Relaxed structures: Pb8SSe6Te

In Pb8SSe6Te, every Pb atom was replaced by Ge or Sn. Each began in the structure of Pb8SSe6Te, and the atoms and the lattice relaxed within its symmetry.

Pb8SSe6Te (Cmmm), relaxed in PBEsol:
{"group": "Cmmm", "cell": {"a": 8.653, "b": 24.486, "c": 4.326}, "sites": [["Pb", "4f", 0.25, 0.25, 0.5], ["Pb", "4h", 0.2309, 0.5, 0.5], ["Pb", "4i", 0, 0.1286, 0], ["Pb", "4i", 0, 0.377, 0], ["S", "2b", 0, 0.5, 0], ["Se", "4i", 0, 0.2532, 0], ["Se", "8q", 0.2499, 0.1251, 0.5], ["Te", "2a", 0, 0, 0]]}

Ge8SSe6Te (Cmmm), unstable to distortion according to a learned potential, relaxed in PBEsol:
{"group": "Cmmm", "cell": {"a": 7.88, "b": 22.321, "c": 3.947}, "sites": [["Ge", "4f", 0.25, 0.25, 0.5], ["Ge", "4h", 0.229, 0.5, 0.5], ["Ge", "4i", 0, 0.1283, 0], ["Ge", "4i", 0, 0.3766, 0], ["S", "2b", 0, 0.5, 0], ["Se", "4i", 0, 0.2535, 0], ["Se", "8q", 0.2499, 0.3749, 0.5], ["Te", "2a", 0, 0, 0]]}

Sn8SSe6Te (Cmmm), relaxed in PBEsol:
{"group": "Cmmm", "cell": {"a": 8.424, "b": 23.876, "c": 4.216}, "sites": [["S", "2b", 0, 0.5, 0], ["Se", "4i", 0, 0.2537, 0], ["Se", "8q", 0.2498, 0.1249, 0.5], ["Sn", "4f", 0.25, 0.25, 0.5], ["Sn", "4h", 0.2294, 0.5, 0.5], ["Sn", "4i", 0, 0.1287, 0], ["Sn", "4i", 0, 0.377, 0], ["Te", "2a", 0, 0, 0]]}

Sn8SSe6Te (Cmmm), held on the lattice of Pb8SSe6Te, relaxed in r2SCAN:
{"group": "Cmmm", "cell": {"a": 8.762, "b": 24.798, "c": 4.38}, "sites": [["S", "2b", 0, 0.5, 0], ["Se", "4i", 0, 0.2535, 0], ["Se", "8q", 0.25, 0.3746, 0.5], ["Sn", "4f", 0.25, 0.25, 0.5], ["Sn", "4h", 0.2275, 0.5, 0.5], ["Sn", "4i", 0, 0.1269, 0], ["Sn", "4i", 0, 0.3744, 0], ["Te", "2a", 0, 0, 0]]}

Sn8SSe6Te (Cmmm), held on the lattice of Pb8SSe6Te, relaxed in PBEsol:
{"group": "Cmmm", "cell": {"a": 8.654, "b": 24.485, "c": 4.326}, "sites": [["S", "2b", 0, 0.5, 0], ["Se", "4i", 0, 0.2532, 0], ["Se", "8q", 0.2499, 0.3749, 0.5], ["Sn", "4f", 0.25, 0.25, 0.5], ["Sn", "4h", 0.2288, 0.5, 0.5], ["Sn", "4i", 0, 0.1279, 0], ["Sn", "4i", 0, 0.3759, 0], ["Te", "2a", 0, 0, 0]]}
